Computed properties of TlSO2F (P21/m)

TlSO2F was modelled from KSeO2F (P21/m) by replacing K by Tl, then replacing Se by S.

HSE06: hybrid DFT (VASP), gave the structure
r2SCAN: meta-GGA DFT (VASP), relaxed for itself
SevenNet-0: machine-learned potential, relaxed for itself
DD-PBE0: dielectric-dependent hybrid DFT (VASP), at the HSE06 geometry

Computing times, on virtual CPUs of a shared AMD EPYC server
Method | k-points | One run
HSE06 (VASP) | 4×3×3 | 14 min on 16 CPUs
r2SCAN (VASP) | 6×4×4 | 3.8 min on 4 CPUs
mBJ (VASP) | 6×4×4 | 7.5 min on 1 CPU
DD-PBE0 (VASP) | 3×2×2 | 2.8 min on 6 CPUs
HSE06+BSE (VASP) | 7×5×4 | 36 min on 16 CPUs
SevenNet-0 | n/a | under 1 s on 1 CPU
One run is the wall time to compute the 10-atom cell from scratch, at fixed geometry with those k-points, plus any analysis of its bands, orbitals and charges, which differs between methods. One run of DD-PBE0 (VASP) leaves out the run for its permittivity. Semilocal runs correct the energies, forces and stresses of HSE06 (VASP) for a coarse k-mesh, and a single run's time leaves them out. The time of a method with +BSE in its name includes its semilocal bands and screening, but not the run whose gap it borrows.

The DD-PBE0 k-mesh misses a band edge, which was reached by a step of 0.45 eV along the r2SCAN bands. Spin-orbit coupling is left out of the properties listed below, though the crystal holds Tl. The formation energy's elemental references include the S8 molecule. DD-PBE0 is a dielectric-dependent global hybrid on PBE, whose share of exact exchange is 1/ε∞. By the cell's electronic permittivity in PBEsol, 1/ε∞ is 35.2%. The HSE06 k-mesh is coarse, which can put its gap about 0.05 eV off.

The crystal is monoclinic (P21/m). Its primitive cell in POSCAR format:
TlSO2F
1.0
4.7575 0 -0.1752
0 6.1063 0
-2.5813 0 7.1103
O F Tl S
4 2 2 2
Direct
0.3745 0.0532 0.694
0.6255 0.9468 0.306
0.6255 0.5532 0.306
0.3745 0.4468 0.694
0.119 0.25 0.8687
0.881 0.75 0.1313
0.128 0.25 0.3001
0.872 0.75 0.6999
0.4341 0.25 0.8126
0.5659 0.75 0.1874

At 0 K, SevenNet-0 finds no imaginary vibration in a supercell of 80 atoms.

Property | Method and value
Band gap (eV) | HSE06 gives 5.08, r2SCAN gives 3.83, DD-PBE0 gives 6.60
Formation energy (eV/atom) | HSE06 gives −1.428, r2SCAN gives −1.476, SevenNet-0 gives −1.407
Volume per atom (Å³) | HSE06 gives 20.38, r2SCAN gives 18.79, SevenNet-0 gives 20.48
Bulk modulus (GPa) | SevenNet-0 gives 18
Harmonic-mean electron mass (m_e) | r2SCAN gives 1.491
Harmonic-mean hole mass (m_e) | r2SCAN gives 1.80

In HSE06 the conduction edge is mainly S p and Tl p. Excitons were added by the Bethe-Salpeter equation (HSE06+BSE, in VASP), on PBEsol bands moved rigidly to the gap of HSE06. In tests, such excitons' binding energies lay up to 35% above those of published calculations. The ions are held still. In a polar crystal their screening weakens the real binding, at times severalfold if it is well under 1 eV. The equation's k-mesh and limited bands can put its refractive index 5% off, or 10% near the absorption edge. HSE06's gap is often 1 to 3 eV too narrow in a wide-gap crystal, and about 1 eV in a thin film, which puts the excitons too low by as much, and an index up to 15% too high. In HSE06+BSE, the lowest direct exciton's binding energy is 1.43 eV, the lowest bright exciton's energy is 3.75 eV and the mean refractive index at 589 nm is 1.90. The binding energy counts from the smallest direct gap, and that exciton is dark or weak.